Tetragonal CdPtAl5 from first principles

CdPtAl5 was derived from MgPtAl5 (P4/mmm) by replacing Mg by Cd.

Method
Structure relaxed by r2SCAN in our DFT code. Relaxed separately: PBEsol (our DFT code), the machine-learned potential MACE-MPA-0 and r2SCAN-L (VASP).

Computing times, on virtual CPUs of a shared AMD EPYC server
Method | k-points | One run
r2SCAN (our DFT code) | 9×9×5 | 31 s on 1 CPU
r2SCAN (GPAW) | 9×9×5 | not given
PBEsol (our DFT code) | 9×9×5 | 19 s on 1 CPU
r2SCAN-L (VASP) | 9×9×5 | not given
HSE06 (our DFT code) | 7×7×4 | 40 s on 2 CPUs
HISS (our DFT code) | 7×7×4 | 43 s on 2 CPUs
MACE-MPA-0 | n/a | under 1 s on 1 CPU
One run is the wall time to compute the 7-atom cell from scratch, at fixed geometry with those k-points, plus any analysis of its bands, orbitals and charges, which differs between methods.

A machine-learned potential finds that this structure, once disturbed, distorts and gains at least 32 meV per atom. r2SCAN-L is an orbital-free form of r2SCAN, which takes the density's Laplacian in place of the kinetic energy density. The density of states is a broadened average over interpolated bands, and can be 20% or more from the value at the Fermi level itself. A review of the runs doubts the density of states from HSE06 (our DFT code) and HISS (our DFT code), as the k-mesh, or the interpolation on it, may be too coarse.

Structure
The crystal is tetragonal (P4/mmm). Its primitive cell in POSCAR format:
CdPtAl5
1.0
4.1545 0 0
0 4.1545 0
0 0 7.1529
Cd Al Pt
1 5 1
Direct
0 0 0
0.5 0.5 0
0 0.5 0.2946
0 0.5 0.7054
0.5 0 0.2946
0.5 0 0.7054
0 0 0.5

Stability
At 0 K, PBEsol finds almost no stiffness against one strain.

Properties
Formation energy (eV/atom): r2SCAN gives −0.259, PBEsol gives −0.244, MACE-MPA-0 gives −0.256, r2SCAN-L gives −0.217
Volume per atom (Å³): r2SCAN gives 17.64, PBEsol gives 17.59, MACE-MPA-0 gives 17.96, r2SCAN-L gives 17.65
Density of states at E_F (states/eV per atom): r2SCAN gives 0.37, PBEsol gives 0.40, r2SCAN-L gives 0.39
Highest phonon at Γ (cm⁻¹): PBEsol gives 304, MACE-MPA-0 gives 287

It has no band gap in r2SCAN. It has none in HSE06 or HISS either.